Computed properties of HgZn3Se2Te2 (R3m)

The starting structure is that of ZnSe (F-43m), with 1/4 of the Zn replaced by Hg and 1/2 of the Se replaced by Te in one ordered arrangement.

Structure relaxed by r2SCAN in our DFT code. Relaxed separately: PBEsol (our DFT code), the machine-learned potential MACE-MPA-0 and the hybrid HSE06 (our DFT code).

Computing times, on virtual CPUs of a shared Intel Xeon server
Method | k-points | One run
r2SCAN (our DFT code) | 7×7×7 | 4 min on 1 CPU
r2SCAN (VASP) | 7×7×7 | not given
PBEsol (our DFT code) | 7×7×7 | 2.2 min on 1 CPU
r2SCAN+rVV10 (our DFT code) | 7×7×7 | 82 s on 1 CPU
HSE12s (our DFT code) | 3×3×3 | 1.7 min on 1 CPU
HSE06 (our DFT code) | 3×3×3 | 94 s on 1 CPU
HSE06 (VASP) | 3×3×3 | not given
MACE-MPA-0 | n/a | under 1 s on 1 CPU
One run is the wall time to compute the 8-atom cell from scratch, at fixed geometry with those k-points, plus any analysis of its bands, orbitals and charges, which differs between methods. Semilocal runs correct the energies, forces and stresses of HSE12s (our DFT code), HSE06 (our DFT code) and HSE06 (VASP) for a coarse k-mesh, and a single run's time leaves them out.

The crystal is trigonal (R3m). Its primitive cell in JSON:
{"lattice_angstrom": [[-4.2369, 0.0, 0.0], [2.1184, -3.6692, 0.0], [2.1184, 1.2231, 14.0063]], "species": ["Zn", "Zn", "Zn", "Se", "Se", "Te", "Te", "Hg"], "fractional": [[0.0048, 0.0024, 0.0072], [0.501, 0.2505, 0.7515], [0.4886, 0.7443, 0.2329], [0.1343, 0.5672, 0.7015], [0.1214, 0.0607, 0.1821], [0.6269, 0.3135, 0.9404], [0.614, 0.807, 0.421], [0.0089, 0.5045, 0.5134]]}

Hg has 1 Se at 2.63 and 3 Te at 2.77 Å.

At 0 K, PBEsol finds no imaginary vibration at the zone centre.

Method | Formation energy (eV/atom) | Bulk modulus (GPa) | Shear modulus (GPa)
r2SCAN | −0.529 | n/a | n/a
PBEsol | −0.393 | 52 | 20
MACE-MPA-0 | −0.457 | 44 | 18
HSE06 | −0.584 | n/a | n/a